Crystal record: Pb2Sn4SSe5 (P-3m1)

The starting structure is that of PbSn2Se3 (P-3m1), with 1/6 of the Se replaced by S in one ordered arrangement.

Method
The geometry is from r2SCAN (our DFT code, 500 eV cutoff) under symmetry constraints. Values from PBEsol (our DFT code) and the machine-learned potential PET-OMAD-S follow a separate relaxation.

Computing times, on virtual CPUs of a shared Intel Xeon server
Method | k-points | One run
r2SCAN (our DFT code) | 7×7×1 | 48 s on 1 CPU
r2SCAN (GPAW) | 7×7×1 | not given
PBEsol (our DFT code) | 7×7×1 | 31 s on 1 CPU
SCAN+rVV10 (VASP) | 7×7×1 | not given
SCAN (GPAW) | 7×7×1 | not given
HSE06 (VASP) | 4×4×1 | not given
PET-OMAD-S | n/a | under 1 s on 1 CPU
One run is the wall time to compute the 12-atom cell from scratch, at fixed geometry with those k-points, plus any analysis of its bands, orbitals and charges, which differs between methods. Semilocal runs correct the energies, forces and stresses of HSE06 (VASP) for a coarse k-mesh, and a single run's time leaves them out.

The formation energy's elemental references include the S8 molecule.

Properties
Property | Method and value
Formation energy (eV/atom) | r2SCAN gives −0.495, PBEsol gives −0.480, PET-OMAD-S gives −0.472
Volume per atom (Å³) | r2SCAN gives 27.46, PBEsol gives 26.47, PET-OMAD-S gives 26.51
Bulk modulus (GPa) | PBEsol gives 56, PET-OMAD-S gives 51
Shear modulus (GPa) | PBEsol gives 31, PET-OMAD-S gives 23
Debye temperature from elasticity (K) | PBEsol gives 237, PET-OMAD-S gives 205
Highest TO phonon at Γ (cm⁻¹) | PBEsol gives 202, PET-OMAD-S gives 192

It has no band gap in r2SCAN.

Stability
The polar vibrations of monochalcogenides of Ge, Sn or Pb are sensitive to the pseudopotential, the basis and, with a narrow gap or none, the k-mesh. Under one functional, two programs can differ on them by tens of cm⁻¹, and even on whether the cell is stable, so a difference between methods needn't come from the functional. At 0 K, PBEsol finds no imaginary vibration at the zone centre.

Structure
data_Pb2Sn4SSe5
_symmetry_space_group_name_H-M 'P-3m1'
_symmetry_Int_Tables_number 164
_cell_length_a 4.264
_cell_length_b 4.264
_cell_length_c 20.929
_cell_angle_alpha 90
_cell_angle_beta 90
_cell_angle_gamma 120
loop_
_atom_site_label
_atom_site_fract_x
_atom_site_fract_y
_atom_site_fract_z
S1 0 0 0
Se1 0.6667 0.3333 0.1587
Se2 0.3333 0.6667 0.3348
Se3 0 0 0.5
Sn1 0.3333 0.6667 0.0763
Sn2 0.6667 0.3333 0.4172
Pb1 0 0 0.2468